Relaxed structures: Ga2AlPAs2

In Ga2AlPAs2, every P atom was replaced by N or Sb. Each began in the structure of Ga2AlPAs2, and the atoms and the lattice relaxed within its symmetry.

Ga2AlPAs2 (P3m1), relaxed in PBE:
{"group": "P3m1", "cell": {"a": 4.003, "c": 9.808}, "sites": [["Al", "1a", 0, 0, 0.0071], ["As", "1a", 0, 0, 0.754], ["As", "1b", "1/3", "2/3", 0.4138], ["Ga", "1b", "1/3", "2/3", 0.6666], ["Ga", "1c", "2/3", "1/3", 0.3265], ["P", "1c", "2/3", "1/3", 0.082]]}

Ga2AlNAs2 (P3m1), unstable to distortion according to a learned potential, relaxed in PBE:
{"group": "P3m1", "cell": {"a": 3.753, "c": 9.349}, "sites": [["Al", "1a", 0, 0, 0.0346], ["As", "1a", 0, 0, 0.7702], ["As", "1b", "1/3", "2/3", 0.4029], ["Ga", "1b", "1/3", "2/3", 0.6653], ["Ga", "1c", "2/3", "1/3", 0.2948], ["N", "1c", "2/3", "1/3", 0.0823]]}

Ga2AlSbAs2 (P3m1), relaxed in PBE:
{"group": "P3m1", "cell": {"a": 4.183, "c": 10.245}, "sites": [["Al", "1a", 0, 0, 0.9856], ["As", "1a", 0, 0, 0.7435], ["As", "1b", "1/3", "2/3", 0.4233], ["Ga", "1b", "1/3", "2/3", 0.6665], ["Ga", "1c", "2/3", "1/3", 0.3464], ["Sb", "1c", "2/3", "1/3", 0.0846]]}
